Relaxed structures: Sc2IrZn

In Sc2IrZn, every Ir atom was replaced by Ga or Pd. Each began in the structure of Sc2IrZn, and the atoms and the lattice relaxed within its symmetry.

Sc2IrZn (Fm-3m), relaxed in PBEsol (VASP):
{"group": "Fm-3m", "cell": {"a": 6.473}, "sites": [["Ir", "4b", 0, 0, 0.5], ["Sc", "8c", 0.25, 0.25, 0.25], ["Zn", "4a", 0, 0, 0]]}

Sc2IrZn (Fm-3m), relaxed in WC (Quantum ESPRESSO):
{"group": "Fm-3m", "cell": {"a": 6.476}, "sites": [["Ir", "4b", 0, 0, 0.5], ["Sc", "8c", 0.25, 0.25, 0.25], ["Zn", "4a", 0, 0, 0]]}

Sc2IrZn (Fm-3m), relaxed in LDA (SIESTA):
{"group": "Fm-3m", "cell": {"a": 6.373}, "sites": [["Ir", "4b", 0, 0, 0.5], ["Sc", "8c", 0.25, 0.25, 0.25], ["Zn", "4a", 0, 0, 0]]}

Sc2GaZn (Fm-3m), relaxed in PBEsol (VASP):
{"group": "Fm-3m", "cell": {"a": 6.604}, "sites": [["Ga", "4b", 0, 0, 0.5], ["Sc", "8c", 0.25, 0.25, 0.25], ["Zn", "4a", 0, 0, 0]]}

Sc2GaZn (Fm-3m), relaxed in LDA (SIESTA):
{"group": "Fm-3m", "cell": {"a": 6.504}, "sites": [["Ga", "4b", 0, 0, 0.5], ["Sc", "8c", 0.25, 0.25, 0.25], ["Zn", "4a", 0, 0, 0]]}

Sc2PdZn (Fm-3m), relaxed in PBEsol (VASP):
{"group": "Fm-3m", "cell": {"a": 6.573}, "sites": [["Pd", "4b", 0, 0, 0.5], ["Sc", "8c", 0.25, 0.25, 0.25], ["Zn", "4a", 0, 0, 0]]}

Sc2PdZn (Fm-3m), relaxed in WC (Quantum ESPRESSO):
{"group": "Fm-3m", "cell": {"a": 6.575}, "sites": [["Pd", "4b", 0, 0, 0.5], ["Sc", "8c", 0.25, 0.25, 0.25], ["Zn", "4a", 0, 0, 0]]}

Sc2PdZn (Fm-3m), relaxed in LDA (SIESTA):
{"group": "Fm-3m", "cell": {"a": 6.467}, "sites": [["Pd", "4b", 0, 0, 0.5], ["Sc", "8c", 0.25, 0.25, 0.25], ["Zn", "4a", 0, 0, 0]]}
